Relaxed structures: Ga2AlN3

One point defect at a time was put into Ga2AlN3: Al vacancy; Ga vacancy (site 1 of 2). The perfect cell has 24 atoms. Its lattice was held, and the atoms relaxed.

A neutral Al vacancy in Ga2AlN3 (P3m1), 24-atom cell, spin-polarized, relaxed in PBE (VASP):
{"group": "P3m1", "cell": {"a": 6.364, "c": 7.795}, "sites": [["Al", "3d", 0.0045, 0.5022, 0.0008], ["Ga", "1b", "1/3", "2/3", 0.6724], ["Ga", "1c", "2/3", "1/3", 0.3255], ["Ga", "3d", 0.17, 0.34, 0.3323], ["Ga", "3d", 0.3361, 0.1681, 0.6673], ["N", "1a", 0, 0, 0.282], ["N", "1b", "1/3", "2/3", 0.9248], ["N", "1c", "2/3", "1/3", 0.5729], ["N", "3d", 0.0018, 0.5009, 0.2425], ["N", "3d", 0.1673, 0.3347, 0.5851], ["N", "3d", 0.3749, 0.1875, 0.9129]]}

A neutral Ga vacancy (site 1 of 2) in Ga2AlN3 (P3m1), 24-atom cell, spin-polarized, relaxed in PBE (VASP):
{"group": "P3m1", "cell": {"a": 6.364, "c": 7.795}, "sites": [["Al", "1c", "2/3", "1/3", 0.9953], ["Al", "3d", 0.1663, 0.3325, 0.9984], ["Ga", "1b", "1/3", "2/3", 0.3322], ["Ga", "3d", 0.0042, 0.5021, 0.6726], ["Ga", "3d", 0.3337, 0.1668, 0.3288], ["N", "1a", 0, 0, 0.949], ["N", "1b", "1/3", "2/3", 0.5838], ["N", "1c", "2/3", "1/3", 0.237], ["N", "3d", 0.0014, 0.5007, 0.924], ["N", "3d", 0.1673, 0.3347, 0.2449], ["N", "3d", 0.364, 0.182, 0.5757]]}
